Tetragonal RbCoSe2 from first principles

This crystal was modelled from RbMnSe2 (I-4m2) by replacing Mn by Co.

How was it computed?
Structure relaxed by r2SCAN in our DFT code. Also run on that structure: rev-vdW-DF2+SOC (VASP). Relaxed separately: the hybrid HSE06 (our DFT code) and PBEsol (our DFT code).

Computing times, on virtual CPUs of a shared Intel Xeon server
Method | k-points | One run
r2SCAN (our DFT code) | 9×9×9 | 3.2 min on 1 CPU
PBEsol (our DFT code) | 9×9×9 | 2.9 min on 1 CPU
rev-vdW-DF2+SOC (VASP) | 9×9×9 | not given
OFR2 (VASP) | 9×9×9 | not given
HSE06 (our DFT code) | 7×7×7 | 2.6 min on 4 CPUs
PBEsol+DMFT (w2dynamics) | 10×10×10 | not given
One run is the wall time to compute the 4-atom cell from scratch, at fixed geometry with those k-points, plus any analysis of its bands, orbitals and charges, which differs between methods. DMFT's k-points and times are for primitive cells, which can have fewer atoms, and one run covers its bands and all the iterations of its loop.

The properties listed below are for a state with no moment on Co. The Fermi velocity is from interpolated bands, which at times puts it 10 to 20% too low. HSE06 tends to make a metal's bands too wide and its moments too large, so a GGA is often nearer to measurement. The density of states is a broadened average over interpolated bands, and can be 20% or more from the value at the Fermi level itself.

What does the calculation predict?
Property | Method and value
Formation energy (eV/atom) | r2SCAN gives −0.555, HSE06 gives −0.348, PBEsol gives −0.496
Volume per atom (Å³) | r2SCAN gives 25.24, HSE06 gives 25.62, PBEsol gives 24.32
Bulk modulus (GPa) | PBEsol gives 39
Density of states at E_F (states/eV per atom) | r2SCAN gives 0.84, HSE06 gives 0.40, PBEsol gives 0.91, rev-vdW-DF2+SOC gives 0.94
Shear modulus (GPa) | PBEsol gives 22
Debye temperature from elasticity (K) | PBEsol gives 238
Highest phonon at Γ (cm⁻¹) | r2SCAN gives 301, PBEsol gives 315
Mean Fermi velocity (10⁵ m/s) | r2SCAN gives 3.3, HSE06 gives 5.4, PBEsol gives 3.1

It has no band gap in r2SCAN, and the states at the Fermi level are mainly Co d and Se p. It has none in HSE06 either. With 13×13×13 k-points in place of 9×9×9, r2SCAN gives a mean Fermi velocity of 3.8 × 10⁵ m/s. Dynamical mean-field theory (PBEsol+DMFT in w2dynamics; U = 7.3 eV and J = 0.88 eV on Co d; a static U of 3 eV on Se p) describes the paramagnet at 600 K. Such results depend on U and J, and some true Mott insulators stay metals. The paramagnet is a Fermi liquid. It has a mass enhancement of 1.5 and no large unscreened d moment.

What is known of its stability?
At 0 K, r2SCAN finds no imaginary vibration at the zone centre, though HSE06 finds it unstable against strain.

Where are the atoms?
{"space_group": "I-4m2 (No. 119)", "abc_angstrom": [3.987, 3.987, 12.704], "angles": [90, 90, 90], "sites": [["Co", "2d", 0.5, 0, 0.25], ["Se", "4e", 0, 0, 0.3326], ["Rb", "2a", 0, 0, 0]]}